Relaxed structures: Mg4SnSiO8

Hydrostatic pressure was applied to Mg4SnSiO8. The atoms and the lattice relaxed at each pressure.

Mg4SnSiO8 (P2/m), at 3 GPa, relaxed in PBE (VASP):
{"group": "P2/m", "cell": {"a": 5.095, "b": 2.958, "c": 9.356, "beta": 93.03}, "sites": [["Mg", "2n", 0.047, 0.5, 0.3225], ["Mg", "2n", 0.4521, 0.5, 0.7815], ["O", "2m", 0.1768, 0, 0.801], ["O", "2m", 0.3329, 0, 0.3336], ["O", "2n", 0.2448, 0.5, 0.0785], ["O", "2n", 0.2874, 0.5, 0.5556], ["Si", "1g", 0.5, 0, 0.5], ["Sn", "1a", 0, 0, 0]]}

Mg4SnSiO8 (P2/m), at 6 GPa, relaxed in PBE (VASP):
{"group": "P2/m", "cell": {"a": 5.075, "b": 2.943, "c": 9.243, "beta": 93.3}, "sites": [["Mg", "2n", 0.0538, 0.5, 0.3266], ["Mg", "2n", 0.4458, 0.5, 0.7848], ["O", "2m", 0.1675, 0, 0.7973], ["O", "2m", 0.3419, 0, 0.3298], ["O", "2n", 0.2523, 0.5, 0.0724], ["O", "2n", 0.2823, 0.5, 0.551], ["Si", "1g", 0.5, 0, 0.5], ["Sn", "1a", 0, 0, 0]]}

Mg4SnSiO8 (P2/m), at 12 GPa, relaxed in PBE (VASP):
{"group": "P2/m", "cell": {"a": 5.04, "b": 2.915, "c": 9.073, "beta": 93.23}, "sites": [["Mg", "2n", 0.0596, 0.5, 0.3293], ["Mg", "2n", 0.4397, 0.5, 0.7893], ["O", "2m", 0.1585, 0, 0.7935], ["O", "2m", 0.3496, 0, 0.3255], ["O", "2n", 0.2601, 0.5, 0.0651], ["O", "2n", 0.2784, 0.5, 0.5478], ["Si", "1g", 0.5, 0, 0.5], ["Sn", "1a", 0, 0, 0]]}
